MnFeAl2Sn2 (P-4m2)

The starting structure is that of MnAlGe (P4/nmm), with half of the Mn replaced by Fe and Ge replaced by Sn in one ordered arrangement.

How was it computed?
We optimised the atoms and lattice with plane-wave PBEsol in VASP, keeping the symmetry. For comparison we relaxed it with the machine-learned potential PET-OMat-S.

Computing times, on virtual CPUs of a shared server
Method | k-points | One run
PBEsol (VASP) | 10×10×7 | 2.9 min on 4 CPUs
PET-OMat-S | n/a | under 1 s on 1 CPU
One run is the wall time to compute the 6-atom cell from scratch, at fixed geometry with those k-points, plus any analysis of its bands, orbitals and charges, which differs between methods.

The density of states is a broadened average over interpolated bands, and can be 20% or more from the value at the Fermi level itself. The formation energy's elemental references include antiferromagnetic fcc Mn. Bulk MnFeAl2Sn2 was computed with parallel spins. At its relaxed geometry under PBEsol, one antiparallel start ends within 15 meV per magnetic atom, so the true order is left open.

What does the calculation predict?
Property | Method and value
Formation energy (eV/atom) | PBEsol gives −0.114, PET-OMat-S gives −0.081
Spin moment per atom (μB) | PBEsol gives 0.37
Volume per atom (Å³) | PBEsol gives 16.57, PET-OMat-S gives 17.22
Bulk modulus (GPa) | PET-OMat-S gives 78
Density of states at E_F (states/eV per atom) | PBEsol gives 0.74

It has no band gap in PBEsol, and the states at the Fermi level are mainly Mn d and Fe d.

What is known of its stability?
At 0 K, PET-OMat-S finds no imaginary vibration in a supercell of 48 atoms.

Where are the atoms?
The crystal is tetragonal, P-4m2 (No. 115), with a = 4.077 Å, c = 5.983 Å. Its sites are Al 2g (1/2, 0, 0.246); Mn 1a (0, 0, 0); Fe 1b (1/2, 1/2, 0); Sn 2g (0, 1/2, 0.293).